Relaxed structures: GeSn5N8

Shear strain was applied to GeSn5N8 between [001] and [010]. The strain is the decrease of the right angle between them, in hundredths of a radian. Indices refer to the conventional cell of the ordered crystal (Pm). Only the atoms relaxed in the strained cells.

GeSn5N8 (Pm), relaxed in PBE (GPAW):
{"group": "Pm", "cell": {"a": 8.69, "b": 3.403, "c": 8.788, "beta": 119.51}, "sites": [["Ge", "1b", 0.5885, 0.5, 0.8333], ["N", "1a", 0.0077, 0, 0.6701], ["N", "1a", 0.357, 0, 0.3676], ["N", "1a", 0.6501, 0, 0.9624], ["N", "1a", 0.6705, 0, 0.328], ["N", "1b", 0.2957, 0.5, 0.0228], ["N", "1b", 0.3454, 0.5, 0.6824], ["N", "1b", 0.6942, 0.5, 0.6911], ["N", "1b", 0.9897, 0.5, 0.2899], ["Sn", "1a", 0.4064, 0, 0.1588], ["Sn", "1a", 0.7375, 0, 0.5874], ["Sn", "1a", 0.8404, 0, 0.2303], ["Sn", "1b", 0.1549, 0.5, 0.7547], ["Sn", "1b", 0.2622, 0.5, 0.4213]]}

GeSn5N8 (Pm), +3% shear strain between [001] and [010], relaxed in PBE (GPAW):
14
Lattice="8.7884 0.1318 0.0134 -0.0511 -3.4028 -0.0001 -4.272 -0.0639 -7.5705" pbc="T T T"
N -1.709 -1.752 -7.486
Sn -1.567 -0.054 -6.357
Sn 1.96 -3.332 -5.576
N 3.082 -1.645 -5.245
N 0.022 -0.116 -5.073
N 5.681 0.054 -4.906
Ge 4.782 -1.64 -4.443
Sn -0.391 -3.39 -3.078
N 1.653 -3.369 -2.695
N 4.496 -1.633 -2.604
N -1.091 -1.679 -2.245
Sn 2.557 -1.683 -1.977
Sn 5.946 -1.553 -1.164
N 5.811 -3.253 -0.051

GeSn5N8 (Pm), +4.5% shear strain between [001] and [010], relaxed in PBE (GPAW):
14
Lattice="8.7884 0.1977 0.0134 -0.0766 -3.4028 -0.0001 -4.272 -0.0958 -7.5705" pbc="T T T"
N -1.729 -1.78 -7.485
Sn -1.57 -0.084 -6.356
Sn 1.933 -3.299 -5.575
N 3.069 -1.619 -5.244
N 0.024 -0.141 -5.075
N 5.68 0.079 -4.905
Ge 4.768 -1.612 -4.441
Sn -0.416 -3.385 -3.081
N 1.628 -3.356 -2.696
N 4.484 -1.602 -2.602
N -1.104 -1.67 -2.248
Sn 2.545 -1.677 -1.977
Sn 5.936 -1.481 -1.165
N 5.791 -3.181 -0.051
